Crystal record: Hf3Co4Ga (P4/mmm)

Hf3Co4Ga was built from Mn3Co4Ge (I4/mmm) by rearranging the Mn and Ge atoms into a pattern of space group P4/mmm, then replacing Ge by Ga, then replacing Mn by Hf.

How was it computed?
We optimised the atoms and lattice with plane-wave PBEsol in VASP, keeping the symmetry. We then ran mBEEF (VASP) on the result. For comparison we relaxed it with the machine-learned potential PET-OMat-S and r2SCAN (VASP).

Computing times, on virtual CPUs of a shared Intel Xeon server
Method | k-points | One run
PBEsol (VASP) | 7×7×13 | not given
mBEEF (VASP) | 7×7×13 | not given
r2SCAN (VASP) | 7×7×13 | not given
PET-OMat-S | n/a | under 1 s on 1 CPU
PBEsol+DMFT (w2dynamics) | 12×6×6 | 7.3 min on 8 CPUs
One run is the wall time to compute the 8-atom cell from scratch, at fixed geometry with those k-points, plus any analysis of its bands, orbitals and charges, which differs between methods. DMFT's k-points and times are for primitive cells, which can have fewer atoms, and one run covers its bands and all the iterations of its loop.

mBEEF is a meta-GGA that was fitted to molecules, solids and adsorption together. The density of states is a broadened average over interpolated bands, and can be 20% or more from the value at the Fermi level itself. The spins were started parallel, and another order may lie lower.

Where are the atoms?
The crystal is tetragonal (P4/mmm). Its primitive cell in POSCAR format:
Hf3Co4Ga
1.0
4.2304 -4.2304 0
0 0 -5.9827
2.2387 2.2387 0
Hf Ga Co
3 1 4
Direct
0 0 0
0.5 0 0
0 0.5 0
0.5 0.5 0
0.2563 0.7437 0.5
0.7437 0.7437 0.5
0.2563 0.2563 0.5
0.7437 0.2563 0.5

What is known of its stability?
At 0 K, PET-OMat-S finds no imaginary vibration in a supercell of 16 atoms.

What does the calculation predict?
Property | Method and value
Formation energy (eV/atom) | PBEsol gives −0.401, PET-OMat-S gives −0.391
Spin moment per atom (μB) | PBEsol gives 0.18, mBEEF gives 0.39, r2SCAN gives 0.38
Volume per atom (Å³) | PBEsol gives 14.17, PET-OMat-S gives 14.85
Bulk modulus (GPa) | PET-OMat-S gives 146
Density of states at E_F (states/eV per atom) | PBEsol gives 0.84, mBEEF gives 0.38, r2SCAN gives 0.33

It has no band gap in PBEsol, and the states at the Fermi level are mainly Co d. Dynamical mean-field theory (PBEsol+DMFT in w2dynamics; U = 7.3 eV and J = 0.88 eV on Co d) describes the paramagnet at 600 K. Such results depend on U and J. The paramagnet is a Fermi liquid. It has a mass enhancement of 1.5 and no large unscreened d moment.